NbRu7 (Fmm2)

NbRu7 was built from MoRu7 (Fmm2; itself made from Ru by substitution) by replacing Mo by Nb.

Method
The geometry is from r2SCAN (our DFT code, 500 eV cutoff) under symmetry constraints. Values from PBEsol (our DFT code) follow a separate relaxation.

Computing times, on virtual CPUs of a shared AMD EPYC server
Method | k-points | One run
r2SCAN (our DFT code) | 9×9×9 | 2.7 min on 1 CPU
PBEsol (our DFT code) | 9×9×9 | 94 s on 1 CPU
TM (VASP) | 9×9×9 | not given
r2SCAN+D3(BJ) (our DFT code) | 9×9×9 | 98 s on 1 CPU
HSE06 (our DFT code) | 7×7×7 | 87 s on 6 CPUs
One run is the wall time to compute the 8-atom cell from scratch, at fixed geometry with those k-points, plus any analysis of its bands, orbitals and charges, which differs between methods.

The resistivity is only the part that phonons cause in a perfect, ordered crystal, by the Boltzmann equation with harmonic phonons and no thermal expansion. In tests, half of 74 compounds measured 1.1 to 2 times r2SCAN's value, or 1.2 to 2.1 times PBEsol's, in part from their defects. A quarter measured more, carbides often several times as much, and a few about a third less than was computed. The mean over directions is the inverse of the mean conductivity, and is near a polycrystal's value.

Properties
Formation energy (eV/atom): r2SCAN gives −0.100, PBEsol gives −0.088
Volume per atom (Å³): r2SCAN gives 13.97, PBEsol gives 13.78
Resistivity from phonons at 300 K (mean over directions), in μΩ cm: r2SCAN gives 19.2, PBEsol gives 17.8
Bulk modulus (GPa): PBEsol gives 320

It has no band gap in r2SCAN, and the states at the Fermi level are mainly Ru d. It has none in HSE06 either. The machine-learned potential PET-MAD-S 1.6 disagrees on the bulk modulus, giving 238 GPa.

Stability
At 0 K, r2SCAN finds no imaginary vibration in a supercell of 64 atoms.

Structure
The crystal is orthorhombic (Fmm2). Its primitive cell in extended XYZ format, in Å:
8
Lattice="0 4.3284 4.7119 2.7403 0 4.7119 2.7403 4.3284 0" pbc="T T T"
Nb 2.74 4.328 4.352
Ru 4.127 4.328 6.708
Ru 2.74 2.121 2.722
Ru 1.353 4.328 6.708
Ru 2.74 6.536 2.722
Ru 1.37 2.164 0.381
Ru 2.74 4.328 9.009
Ru 4.111 6.493 5.093